Trigonal Mg2CdCl6 from first principles

Mg2CdCl6 was derived from MgI2 (P-3m1) by replacing I by Cl, then replacing 33.3% of the Mg by Cd in an ordered pattern.

Quantum ESPRESSO relaxed the cell in PBE+D3(BJ), with SPMS 1.0 norm-conserving PBE pseudopotentials, cutoffs of 60 Ry for the orbitals and 240 Ry for the density, and Gaussian smearing of 0.02 eV. That geometry also served for the hybrid PBE0 (VASP). A copy was also relaxed with the machine-learned potential SevenNet-0+D3(BJ).

Computing times, on virtual CPUs of a shared server
Method | k-points | One run
PBE+D3(BJ) (Quantum ESPRESSO) | 4×4×4 | 1.7 min on 1 CPU
r2SCAN+rVV10 (VASP) | 4×4×4 | not given
PBE0 (VASP) | 2×3×3 | not given
SevenNet-0+D3(BJ) | n/a | under 1 s on 1 CPU
One run is the wall time to compute the 9-atom cell from scratch, at fixed geometry with those k-points, plus any analysis of its bands, orbitals and charges, which differs between methods.

The PBE0 k-mesh misses a band edge, which was reached by a step of 0.08 eV along the PBE+D3(BJ) bands.

data_Mg2CdCl6
_symmetry_space_group_name_H-M 'P-31m'
_symmetry_Int_Tables_number 162
_cell_length_a 6.406
_cell_length_b 6.406
_cell_length_c 5.87
_cell_angle_alpha 90
_cell_angle_beta 90
_cell_angle_gamma 120
loop_
_atom_site_label
_atom_site_fract_x
_atom_site_fract_y
_atom_site_fract_z
Cd1 0 0 0
Mg1 0.3333 0.6667 0
Cl1 0 0.3486 0.2389

At 0 K, PBE+D3(BJ) finds no imaginary vibration at the zone centre. Its PBE+D3(BJ) energy of mixing from MgCl2 and CdCl2 in the P-3m1 structure is +7 meV/atom.

Property | PBE+D3(BJ) | PBE0 | SevenNet-0+D3(BJ)
Band gap (eV) | 4.24 | 6.42 | n/a
Formation energy (eV/atom) | −1.749 | n/a | −1.776
Volume per atom (Å³) | 23.18 | n/a | 23.63
Mean static permittivity | 6.0 | n/a | n/a
Bulk modulus (GPa) | 21 | n/a | 19

In PBE+D3(BJ) the gap is indirect; the valence edge is mainly Cl p; the conduction edge is mainly Cd s and Cl p.